Relaxed structures: NbB

In NbB, one Nb atom in 14 was replaced by Zn or Ir. All runs used one cell of 28 atoms, in which the atoms and the lattice relaxed.

Zn substituting for Nb in NbB (Cmcm), 1 in 14, relaxed in r2SCAN:
28
Lattice="6.6134 0 3.1487 4.9564 -4.3703 -3.141 4.9564 4.3703 -3.141" pbc="T T T"
Nb 9.918 -1.277 -3.939
Nb 6.602 -1.241 -3.903
B 8.287 0.482 -3.941
B 11.571 0.516 -3.928
Nb 4.948 -3.095 -2.358
Nb 8.272 -3.095 -2.35
B 8.275 -0.521 -2.36
B 11.563 -0.517 -2.354
B 14.87 -0.517 -2.358
Zn 6.61 1.281 -2.354
Nb 9.939 1.273 -2.356
B 6.61 3.957 -2.354
B 4.945 -0.521 -2.347
Nb 13.216 1.264 -2.321
B 9.916 -3.88 -0.779
Nb 3.302 -1.277 -0.769
Nb 9.916 -1.273 -0.779
Nb 6.617 -1.241 -0.805
B 1.648 0.516 -0.779
B 4.932 0.482 -0.767
B 8.285 0.491 -0.778
B 11.548 0.491 -0.781
Nb 8.259 3.099 -0.779
Nb 11.574 3.099 -0.78
B 4.963 -0.517 0.799
B 8.27 -0.517 0.795
Nb 6.616 1.264 0.762
Nb 9.894 1.273 0.797

Zn substituting for Nb in NbB (Cmcm), 1 in 14, relaxed in PBEsol:
28
Lattice="6.5705 0 3.135 4.9242 -4.3413 -3.1273 4.9242 4.3413 -3.1273" pbc="T T T"
Nb 9.854 -1.27 -3.922
Nb 6.56 -1.235 -3.887
B 8.233 0.484 -3.922
B 11.496 0.515 -3.911
B 8.224 -0.521 -2.35
Nb 4.915 -3.073 -2.347
Nb 8.218 -3.073 -2.34
B 4.91 -0.521 -2.337
B 11.489 -0.516 -2.344
B 14.773 -0.517 -2.347
Zn 6.567 1.27 -2.344
Nb 9.875 1.266 -2.345
Nb 13.131 1.257 -2.313
B 6.567 3.927 -2.344
B 9.852 -3.851 -0.776
Nb 3.28 -1.27 -0.766
Nb 9.852 -1.264 -0.776
Nb 6.574 -1.235 -0.8
B 1.638 0.515 -0.776
B 4.901 0.484 -0.765
B 8.231 0.493 -0.774
B 11.473 0.493 -0.778
Nb 8.205 3.077 -0.777
Nb 11.5 3.077 -0.775
B 4.931 -0.517 0.795
B 8.215 -0.516 0.792
Nb 6.574 1.257 0.761
Nb 9.83 1.266 0.793

Ir substituting for Nb in NbB (Cmcm), 1 in 14, relaxed in r2SCAN:
28
Lattice="6.5631 0 3.1394 4.9234 -4.3892 -3.1417 4.9234 4.3892 -3.1417" pbc="T T T"
Nb 6.558 -1.279 -3.931
Nb 9.853 -1.267 -3.944
B 8.215 0.489 -3.931
B 11.494 0.53 -3.926
Nb 8.207 -3.102 -2.371
B 4.916 -0.537 -2.35
B 8.213 -0.537 -2.363
B 11.486 -0.502 -2.364
B 14.766 -0.505 -2.367
Ir 6.564 1.141 -2.357
Nb 9.86 1.289 -2.355
B 6.564 3.997 -2.357
Nb 4.921 -3.102 -2.343
Nb 13.13 1.275 -2.338
B 9.846 -3.896 -0.787
Nb 3.275 -1.267 -0.77
Nb 6.57 -1.279 -0.783
Nb 9.846 -1.252 -0.787
B 1.634 0.53 -0.788
B 4.914 0.489 -0.783
B 8.205 0.505 -0.787
B 11.486 0.505 -0.787
Nb 8.184 3.11 -0.8
Nb 11.507 3.11 -0.774
B 4.925 -0.505 0.793
B 8.205 -0.502 0.79
Nb 6.561 1.275 0.763
Nb 9.832 1.289 0.781

Ir substituting for Nb in NbB (Cmcm), 1 in 14, relaxed in PBEsol:
28
Lattice="6.5249 0 3.1262 4.8944 -4.358 -3.1278 4.8944 4.358 -3.1278" pbc="T T T"
Nb 6.52 -1.269 -3.911
Nb 9.795 -1.261 -3.925
B 8.166 0.489 -3.913
B 11.427 0.527 -3.908
Nb 8.16 -3.081 -2.359
B 8.166 -0.535 -2.352
B 11.419 -0.502 -2.353
B 14.68 -0.505 -2.356
Nb 4.892 -3.081 -2.333
B 4.885 -0.535 -2.34
Ir 6.526 1.153 -2.346
Nb 9.803 1.281 -2.344
Nb 13.053 1.267 -2.327
B 6.526 3.954 -2.346
B 9.788 -3.863 -0.783
Nb 3.256 -1.261 -0.767
Nb 6.532 -1.269 -0.781
Nb 9.788 -1.247 -0.783
B 1.624 0.527 -0.784
B 4.885 0.489 -0.78
B 8.158 0.504 -0.783
B 11.418 0.504 -0.783
Nb 8.137 3.087 -0.795
Nb 11.439 3.087 -0.771
B 4.896 -0.505 0.789
B 8.157 -0.502 0.786
Nb 6.523 1.267 0.761
Nb 9.774 1.281 0.778
